Computed properties of Sr2AuN (P21/m)

The starting structure is Crystallography Open Database 1510242.

How was it computed?
PBEsol: plane-wave DFT, gave the structure
PET-OMat-S: machine-learned potential, relaxed for itself
r2SCAN: meta-GGA DFT, relaxed for itself

Computing times, on virtual CPUs of a shared AMD EPYC server
Method | k-points | One run
PBEsol | 7×5×3 | 35 s on 1 CPU
r2SCAN | 7×5×3 | 34 s on 1 CPU
HSE06 | 4×3×2 | 65 s on 1 CPU
PET-OMat-S | n/a | under 1 s on 1 CPU
One run is the wall time to compute the 8-atom cell from scratch, at fixed geometry with those k-points, plus any analysis of its bands, orbitals and charges, which differs between methods. Semilocal runs correct the energies, forces and stresses of HSE06 for a coarse k-mesh, and a single run's time leaves them out.

What does the calculation predict?
Formation energy (eV/atom): PBEsol gives −0.651, PET-OMat-S gives −0.667, r2SCAN gives −0.750
Volume per atom (Å³): PBEsol gives 22.70, PET-OMat-S gives 24.16, r2SCAN gives 23.52
Bulk modulus (GPa): PBEsol gives 53, PET-OMat-S gives 44, r2SCAN gives 51
Shear modulus (GPa): PBEsol gives 26, PET-OMat-S gives 23, r2SCAN gives 25
Debye temperature from elasticity (K): PBEsol gives 223, PET-OMat-S gives 213, r2SCAN gives 221
Highest TO phonon at Γ (cm⁻¹): PBEsol gives 392, PET-OMat-S gives 378, r2SCAN gives 406

It has no band gap in PBEsol.

What is known of its stability?
At 0 K, PBEsol finds no imaginary vibration at the zone centre.

Where are the atoms?
The crystal is monoclinic (P21/m). Its primitive cell in extended XYZ format, in Å:
8
Lattice="3.7149 0.0037 0 0 0 5.1965 -1.8669 -9.4109 0" pbc="T T T"
N 0.006 -5.785 3.897
N 1.842 -3.622 1.299
Sr 1.86 -7.523 3.897
Sr -0.012 -1.884 1.299
Sr 1.858 -4.014 3.897
Sr -0.01 -5.394 1.299
Au 1.885 -0.714 3.897
Au -0.037 -8.693 1.299